Relaxed structures: Y2HfTiO7

Biaxial strain was applied to Y2HfTiO7 in the (010) plane. Positive strain is tensile. Indices refer to the conventional cell of the ordered crystal (Cm). The atoms and the rest of the lattice relaxed, so that the only stress is the imposed one.

Y2HfTiO7 (Cm), relaxed in PBE (Quantum ESPRESSO):
{"group": "Cm", "cell": {"a": 6.821, "b": 9.519, "c": 5.448, "beta": 100.67}, "sites": [["Hf", "2a", 0.2569, 0, 0.3998], ["O", "2a", 0.0642, 0.5, 0.2924], ["O", "2a", 0.4267, 0, 0.7436], ["O", "2a", 0.4867, 0.5, 0.4911], ["O", "4b", 0.2338, 0.1725, 0.1956], ["O", "4b", 0.2715, 0.3384, 0.7917], ["Ti", "2a", 0.2542, 0.5, 0.6024], ["Y", "4b", 0.0003, 0.3103, 0.9981]]}

Y2HfTiO7 (Cm), -1% biaxial strain in the (010) plane, relaxed in PBE (Quantum ESPRESSO):
{"group": "Cm", "cell": {"a": 6.753, "b": 9.647, "c": 5.393, "beta": 100.67}, "sites": [["Hf", "2a", 0.2559, 0, 0.3969], ["O", "2a", 0.0644, 0.5, 0.29], ["O", "2a", 0.4292, 0, 0.7425], ["O", "2a", 0.4857, 0.5, 0.4922], ["O", "4b", 0.2324, 0.1719, 0.1954], ["O", "4b", 0.273, 0.3388, 0.793], ["Ti", "2a", 0.252, 0.5, 0.6058], ["Y", "4b", 0.0009, 0.311, 0.9979]]}

Y2HfTiO7 (Cm), -2% biaxial strain in the (010) plane, relaxed in PBE (Quantum ESPRESSO):
{"group": "Cm", "cell": {"a": 6.684, "b": 9.776, "c": 5.339, "beta": 100.67}, "sites": [["Hf", "2a", 0.2551, 0, 0.3939], ["O", "2a", 0.0648, 0.5, 0.2876], ["O", "2a", 0.4312, 0, 0.7418], ["O", "2a", 0.4848, 0.5, 0.4933], ["O", "4b", 0.231, 0.1713, 0.1954], ["O", "4b", 0.2745, 0.3391, 0.7941], ["Ti", "2a", 0.2501, 0.5, 0.6091], ["Y", "4b", 0.0015, 0.3114, 0.9977]]}

Y2HfTiO7 (Cm), -3% biaxial strain in the (010) plane, relaxed in PBE (Quantum ESPRESSO):
{"group": "Cm", "cell": {"a": 6.616, "b": 9.905, "c": 5.284, "beta": 100.67}, "sites": [["Hf", "2a", 0.2545, 0, 0.3907], ["O", "2a", 0.0653, 0.5, 0.2853], ["O", "2a", 0.4324, 0, 0.7416], ["O", "2a", 0.4841, 0.5, 0.4938], ["O", "4b", 0.2297, 0.1709, 0.1957], ["O", "4b", 0.2761, 0.3396, 0.795], ["Ti", "2a", 0.2485, 0.5, 0.6123], ["Y", "4b", 0.0019, 0.3118, 0.9975]]}

Y2HfTiO7 (Cm), -3% biaxial strain in the (010) plane, other dimensions held, relaxed in PBE (Quantum ESPRESSO):
{"group": "Cm", "cell": {"a": 6.616, "b": 9.519, "c": 5.284, "beta": 100.67}, "sites": [["Hf", "2a", 0.2557, 0, 0.3986], ["O", "2a", 0.0637, 0.5, 0.2836], ["O", "2a", 0.4331, 0, 0.7446], ["O", "2a", 0.4819, 0.5, 0.4873], ["O", "4b", 0.2359, 0.1762, 0.2049], ["O", "4b", 0.2716, 0.3351, 0.787], ["Ti", "2a", 0.2466, 0.5, 0.6046], ["Y", "4b", 0.0019, 0.3098, 0.9987]]}
